Relaxed structures: SnGeSSe

Superlattices of SnGeSSe and SnGeTeSe were built with (001) interfaces. Each has n planes of S and then n of Te, and n was varied. Indices refer to the conventional cell of the ordered crystal (Pm). Each stands free: its atoms and lattice relaxed, so the two kinds of layer share one in-plane lattice. The two pure crystals are given unstrained, in the same structure.

Sn2Ge2TeSSe2 (Pm), 1 + 1 superlattice, relaxed in rev-vdW-DF2 (VASP):
{"group": "Pm", "cell": {"a": 4.459, "b": 4.069, "c": 11.411, "beta": 90.15}, "sites": [["Ge", "1a", 0.124, 0, 0.3843], ["Ge", "1b", 0.6747, 0.5, 0.1359], ["S", "1a", 0.7549, 0, 0.6415], ["Se", "1b", 0.2614, 0.5, 0.8511], ["Se", "1b", 0.75, 0.5, 0.3594], ["Sn", "1a", 0.8252, 0, 0.8714], ["Sn", "1b", 0.3605, 0.5, 0.6118], ["Te", "1a", 0.2494, 0, 0.1446]]}

Sn2Ge2TeSSe2 (Pm), 2 + 2 superlattice, relaxed in rev-vdW-DF2 (VASP):
{"group": "Pm", "cell": {"a": 4.56, "b": 4.051, "c": 22.65, "beta": 90.26}, "sites": [["Ge", "1a", 0.1227, 0, 0.8249], ["Ge", "1a", 0.1283, 0, 0.3019], ["Ge", "1b", 0.5909, 0.5, 0.9418], ["Ge", "1b", 0.6847, 0.5, 0.4281], ["S", "1a", 0.2576, 0, 0.9288], ["S", "1a", 0.7548, 0, 0.1722], ["Se", "1b", 0.2564, 0.5, 0.0694], ["Se", "1b", 0.2752, 0.5, 0.5763], ["Se", "1b", 0.752, 0.5, 0.8329], ["Se", "1b", 0.7641, 0.5, 0.3153], ["Sn", "1a", 0.8392, 0, 0.056], ["Sn", "1a", 0.8619, 0, 0.5552], ["Sn", "1b", 0.2995, 0.5, 0.7006], ["Sn", "1b", 0.3766, 0.5, 0.1895], ["Te", "1a", 0.2689, 0, 0.4225], ["Te", "1a", 0.7672, 0, 0.6845]]}

Sn2Ge2TeSSe2 (Pm), 3 + 3 superlattice, relaxed in rev-vdW-DF2 (VASP):
{"group": "Pm", "cell": {"a": 4.542, "b": 4.049, "c": 33.924, "beta": 90.08}, "sites": [["Ge", "1a", 0.1076, 0, 0.5434], ["Ge", "1a", 0.1268, 0, 0.1979], ["Ge", "1a", 0.1304, 0, 0.8802], ["Ge", "1b", 0.5935, 0.5, 0.9592], ["Ge", "1b", 0.6647, 0.5, 0.6271], ["Ge", "1b", 0.6815, 0.5, 0.2834], ["S", "1a", 0.2602, 0, 0.95], ["S", "1a", 0.7586, 0, 0.1125], ["S", "1a", 0.7592, 0, 0.7921], ["Se", "1b", 0.2609, 0.5, 0.0438], ["Se", "1b", 0.2625, 0.5, 0.7217], ["Se", "1b", 0.273, 0.5, 0.3808], ["Se", "1b", 0.7406, 0.5, 0.552], ["Se", "1b", 0.7598, 0.5, 0.8865], ["Se", "1b", 0.7624, 0.5, 0.2078], ["Sn", "1a", 0.8357, 0, 0.7148], ["Sn", "1a", 0.8426, 0, 0.0347], ["Sn", "1a", 0.8613, 0, 0.3664], ["Sn", "1b", 0.2937, 0.5, 0.4643], ["Sn", "1b", 0.3731, 0.5, 0.8021], ["Sn", "1b", 0.3789, 0.5, 0.1242], ["Te", "1a", 0.2461, 0, 0.6235], ["Te", "1a", 0.2659, 0, 0.2785], ["Te", "1a", 0.7609, 0, 0.453]]}

SnGeTeSe (Pm), relaxed in rev-vdW-DF2 (VASP):
{"group": "Pm", "cell": {"a": 4.616, "b": 4.17, "c": 11.604, "beta": 90.22}, "sites": [["Ge", "1a", 0.8975, 0, 0.3796], ["Ge", "1b", 0.3303, 0.5, 0.1342], ["Se", "1b", 0.2506, 0.5, 0.3518], ["Se", "1b", 0.7259, 0.5, 0.8529], ["Sn", "1a", 0.1279, 0, 0.89], ["Sn", "1b", 0.6948, 0.5, 0.6142], ["Te", "1a", 0.2362, 0, 0.6336], ["Te", "1a", 0.7369, 0, 0.1438]]}
